Relaxed structures: ErAs

The crystal structure of ErAs was changed from rocksalt to zinc blende or NiAs type. The composition was held, and the atoms and the lattice relaxed within each structure's symmetry.

ErAs (F-43m), spin-polarized, relaxed in PBE (VASP):
{"group": "F-43m", "cell": {"a": 6.482}, "sites": [["As", "4d", 0.25, 0.25, 0.75], ["Er", "4a", 0, 0, 0]]}
